Relaxed structures: CrCo3S4

Biaxial strain was applied to CrCo3S4 in the (001) plane. Positive strain is tensile. Indices refer to the conventional cell of the ordered crystal (P-43m). The atoms and the rest of the lattice relaxed, so that the only stress is the imposed one.

CrCo3S4 (P-43m), relaxed in optB88-vdW (SIESTA):
{"group": "P-43m", "cell": {"a": 5.124}, "sites": [["Co", "3c", 0, 0.5, 0.5], ["Cr", "1b", 0.5, 0.5, 0.5], ["S", "4e", 0.2533, 0.2533, 0.2533]]}

CrCo3S4 (P-43m), -1% biaxial strain in the (001) plane, relaxed in r2SCAN (VASP):
{"group": "P-42m", "cell": {"a": 5.031, "c": 5.115}, "sites": [["Co", "1d", 0.5, 0.5, 0], ["Co", "2f", 0, 0.5, 0.5], ["Cr", "1b", 0.5, 0.5, 0.5], ["S", "4n", 0.2543, 0.2543, 0.2542]]}

CrCo3S4 (P-43m), -1% biaxial strain in the (001) plane, relaxed in PBEsol (VASP):
{"group": "P-42m", "cell": {"a": 4.988, "c": 5.069}, "sites": [["Co", "1d", 0.5, 0.5, 0], ["Co", "2f", 0, 0.5, 0.5], ["Cr", "1b", 0.5, 0.5, 0.5], ["S", "4n", 0.2527, 0.2527, 0.2525]]}

CrCo3S4 (P-43m), -1% biaxial strain in the (001) plane, relaxed in optB88-vdW (SIESTA):
{"group": "P-42m", "cell": {"a": 5.073, "c": 5.158}, "sites": [["Co", "1d", 0.5, 0.5, 0], ["Co", "2f", 0, 0.5, 0.5], ["Cr", "1b", 0.5, 0.5, 0.5], ["S", "4n", 0.252, 0.252, 0.2518]]}

CrCo3S4 (P-43m), +1% biaxial strain in the (001) plane, relaxed in r2SCAN (VASP):
{"group": "P-42m", "cell": {"a": 5.132, "c": 5.054}, "sites": [["Co", "1d", 0.5, 0.5, 0], ["Co", "2f", 0, 0.5, 0.5], ["Cr", "1b", 0.5, 0.5, 0.5], ["S", "4n", 0.2568, 0.2568, 0.2569]]}

CrCo3S4 (P-43m), +1% biaxial strain in the (001) plane, relaxed in PBEsol (VASP):
{"group": "P-42m", "cell": {"a": 5.089, "c": 5.009}, "sites": [["Co", "1d", 0.5, 0.5, 0], ["Co", "2f", 0, 0.5, 0.5], ["Cr", "1b", 0.5, 0.5, 0.5], ["S", "4n", 0.2552, 0.2552, 0.2554]]}

CrCo3S4 (P-43m), +1% biaxial strain in the (001) plane, relaxed in optB88-vdW (SIESTA):
{"group": "P-42m", "cell": {"a": 5.175, "c": 5.094}, "sites": [["Co", "1d", 0.5, 0.5, 0], ["Co", "2f", 0, 0.5, 0.5], ["Cr", "1b", 0.5, 0.5, 0.5], ["S", "4n", 0.2545, 0.2545, 0.2546]]}

CrCo3S4 (P-43m), +2% biaxial strain in the (001) plane, relaxed in r2SCAN (VASP):
{"group": "P-42m", "cell": {"a": 5.183, "c": 5.027}, "sites": [["Co", "1d", 0.5, 0.5, 0], ["Co", "2f", 0, 0.5, 0.5], ["Cr", "1b", 0.5, 0.5, 0.5], ["S", "4n", 0.2581, 0.2581, 0.2582]]}

CrCo3S4 (P-43m), +2% biaxial strain in the (001) plane, relaxed in PBEsol (VASP):
{"group": "P-42m", "cell": {"a": 5.139, "c": 4.983}, "sites": [["Co", "1d", 0.5, 0.5, 0], ["Co", "2f", 0, 0.5, 0.5], ["Cr", "1b", 0.5, 0.5, 0.5], ["S", "4n", 0.2565, 0.2565, 0.2568]]}

CrCo3S4 (P-43m), +2% biaxial strain in the (001) plane, relaxed in optB88-vdW (SIESTA):
{"group": "P-42m", "cell": {"a": 5.226, "c": 5.061}, "sites": [["Co", "1d", 0.5, 0.5, 0], ["Co", "2f", 0, 0.5, 0.5], ["Cr", "1b", 0.5, 0.5, 0.5], ["S", "4n", 0.2556, 0.2556, 0.2559]]}

CrCo3S4 (P-43m), +2% biaxial strain in the (001) plane, other dimensions held, relaxed in r2SCAN (VASP):
{"group": "P-42m", "cell": {"a": 5.183, "c": 5.082}, "sites": [["Co", "1d", 0.5, 0.5, 0], ["Co", "2f", 0, 0.5, 0.5], ["Cr", "1b", 0.5, 0.5, 0.5], ["S", "4n", 0.259, 0.259, 0.2591]]}

CrCo3S4 (P-43m), +2% biaxial strain in the (001) plane, other dimensions held, relaxed in PBEsol (VASP):
{"group": "P-42m", "cell": {"a": 5.139, "c": 5.039}, "sites": [["Co", "1d", 0.5, 0.5, 0], ["Co", "2f", 0, 0.5, 0.5], ["Cr", "1b", 0.5, 0.5, 0.5], ["S", "4n", 0.2576, 0.2576, 0.2577]]}

CrCo3S4 (P-43m), +2% biaxial strain in the (001) plane, other dimensions held, relaxed in optB88-vdW (SIESTA):
{"group": "P-42m", "cell": {"a": 5.226, "c": 5.124}, "sites": [["Co", "1d", 0.5, 0.5, 0], ["Co", "2f", 0, 0.5, 0.5], ["Cr", "1b", 0.5, 0.5, 0.5], ["S", "4n", 0.2568, 0.2568, 0.2569]]}
